Relaxed structures: GeS2

In GeS2, one Ge atom in 10 was replaced by Na, Rh or W. All runs used one cell of 30 atoms, in which the atoms and the lattice relaxed.

GeS2 (I-42d), relaxed in MS2 (VASP):
{"group": "I-42d", "cell": {"a": 5.733, "c": 8.953}, "sites": [["Ge", "4a", 0, 0, 0], ["S", "8d", 0.2267, 0.25, 0.125]]}

Na substituting for Ge in GeS2 (I-42d), 1 in 10, spin-polarized, relaxed in r2SCAN (VASP):
30
Lattice="-0.1162 0.144 -9.0513 2.9469 8.5945 -4.6193 8.7352 -2.7986 4.6739" pbc="T T T"
Ge 2.911 5.806 -11.516
S 4.364 4.554 -10.353
S 7.221 7.15 -10.356
Ge 5.783 5.873 -9.238
S 4.527 7.273 -8.096
S 7.296 4.749 -8.009
S 3.209 1.502 -7.624
Ge 6.19 3.03 -7.102
S 2.174 1.214 -5.943
S 7.413 1.629 -5.915
S 4.606 4.034 -5.872
S 10.13 4.147 -5.688
Ge 3.39 2.636 -4.63
Ge 8.796 2.731 -4.532
Ge 8.63 -2.547 -4.441
S 4.221 7.091 -3.675
S 1.925 4.044 -3.619
S 7.514 4.185 -3.362
S 7.662 -1.006 -3.304
S 9.603 1.146 -3.311
S 4.491 1.318 -3.22
Ge 2.918 0.007 -2.279
Ge 8.809 5.68 -2.332
S 1.367 1.306 -1.402
S 10.353 4.529 -1.242
S 4.227 -1.292 -1.039
Na 8.699 2.22 -0.9
S 6.018 1.822 -0.023
Ge 4.995 -0.073 0.658
S 6.826 -1.303 1.135

Na substituting for Ge in GeS2 (I-42d), 1 in 10, spin-polarized, relaxed in PBEsol (GPAW):
30
Lattice="-0.0898 0.122 -9.0523 2.8791 8.4109 -4.6095 8.6022 -2.7727 4.6443" pbc="T T T"
Ge 2.858 5.659 -11.51
S 4.296 4.373 -10.355
S 7.13 7.043 -10.423
Ge 5.693 5.753 -9.268
Ge -0.043 0.243 -9.107
S 4.402 7.15 -8.134
S 7.236 4.685 -8.016
S 3.17 1.498 -7.619
Ge 6.082 2.96 -7.13
S 7.277 1.501 -5.957
S 2.15 1.089 -5.941
S 4.526 3.993 -5.864
S 9.954 4.07 -5.72
S 7.031 7.04 -5.628
Ge 3.353 2.544 -4.624
Ge 8.638 2.628 -4.558
S 4.205 6.929 -3.662
S 1.84 3.902 -3.594
S 7.337 4.059 -3.373
S 7.578 -0.987 -3.315
S 9.447 1.016 -3.33
S 4.516 1.25 -3.222
Ge 2.902 -0.014 -2.272
Ge 8.69 5.52 -2.348
S 1.384 1.343 -1.4
S 10.218 4.341 -1.251
Na 8.52 2.054 -0.926
S 5.847 1.802 -0.07
Ge 4.885 -0.124 0.698
S 6.796 -1.288 1.097

Rh substituting for Ge in GeS2 (I-42d), 1 in 10, spin-polarized, relaxed in r2SCAN (VASP):
{"group": "I-4", "cell": {"a": 12.706, "c": 8.946}, "sites": [["Ge", "2b", 0, 0, 0.5], ["Ge", "8g", 0.0983, 0.799, 0.7511], ["Ge", "8g", 0.1024, 0.298, 0.0014], ["Rh", "2c", 0, 0.5, 0.25], ["S", "8g", 0.0419, 0.1466, 0.6231], ["S", "8g", 0.0437, 0.6581, 0.8775], ["S", "8g", 0.0596, 0.1508, 0.1225], ["S", "8g", 0.0615, 0.6442, 0.3624], ["S", "8g", 0.2418, 0.7468, 0.6287]]}

Rh substituting for Ge in GeS2 (I-42d), 1 in 10, spin-polarized, relaxed in PBEsol (GPAW):
{"group": "I-4", "cell": {"a": 12.47, "c": 8.966}, "sites": [["Ge", "2b", 0, 0, 0.5], ["Ge", "8g", 0.0984, 0.7986, 0.7511], ["Ge", "8g", 0.1026, 0.2976, 0.0019], ["Rh", "2c", 0, 0.5, 0.25], ["S", "8g", 0.046, 0.6534, 0.8784], ["S", "8g", 0.0461, 0.1496, 0.6221], ["S", "8g", 0.0549, 0.148, 0.1228], ["S", "8g", 0.0601, 0.6481, 0.3595], ["S", "8g", 0.247, 0.7489, 0.6297]]}

W substituting for Ge in GeS2 (I-42d), 1 in 10, relaxed in r2SCAN (VASP):
{"group": "I-4", "cell": {"a": 12.647, "c": 9.217}, "sites": [["Ge", "2b", 0, 0, 0.5], ["Ge", "8g", 0.1011, 0.8022, 0.7499], ["Ge", "8g", 0.1039, 0.2942, 0.9926], ["S", "8g", 0.0399, 0.1456, 0.6238], ["S", "8g", 0.0425, 0.6617, 0.87], ["S", "8g", 0.0538, 0.6378, 0.3824], ["S", "8g", 0.0576, 0.1524, 0.1219], ["S", "8g", 0.2463, 0.75, 0.6328], ["W", "2c", 0, 0.5, 0.25]]}

W substituting for Ge in GeS2 (I-42d), 1 in 10, relaxed in PBEsol (GPAW):
{"group": "I-4", "cell": {"a": 12.431, "c": 9.249}, "sites": [["Ge", "2b", 0, 0, 0.5], ["Ge", "8g", 0.1008, 0.8023, 0.75], ["Ge", "8g", 0.1044, 0.2934, 0.9929], ["S", "8g", 0.044, 0.6574, 0.87], ["S", "8g", 0.0445, 0.1479, 0.6236], ["S", "8g", 0.0519, 0.6411, 0.38], ["S", "8g", 0.0533, 0.1493, 0.1215], ["S", "8g", 0.2472, 0.2507, 0.3667], ["W", "2c", 0, 0.5, 0.25]]}

W substituting for Ge in GeS2 (I-42d), 1 in 10, relaxed in MS2 (VASP):
{"group": "I-4", "cell": {"a": 12.804, "c": 9.14}, "sites": [["Ge", "2b", 0, 0, 0.5], ["Ge", "8g", 0.1011, 0.8021, 0.7499], ["Ge", "8g", 0.1038, 0.2945, 0.9929], ["S", "8g", 0.039, 0.1452, 0.6237], ["S", "8g", 0.0422, 0.6625, 0.8703], ["S", "8g", 0.054, 0.6365, 0.3822], ["S", "8g", 0.0585, 0.153, 0.122], ["S", "8g", 0.2453, 0.7493, 0.6332], ["W", "2c", 0, 0.5, 0.25]]}
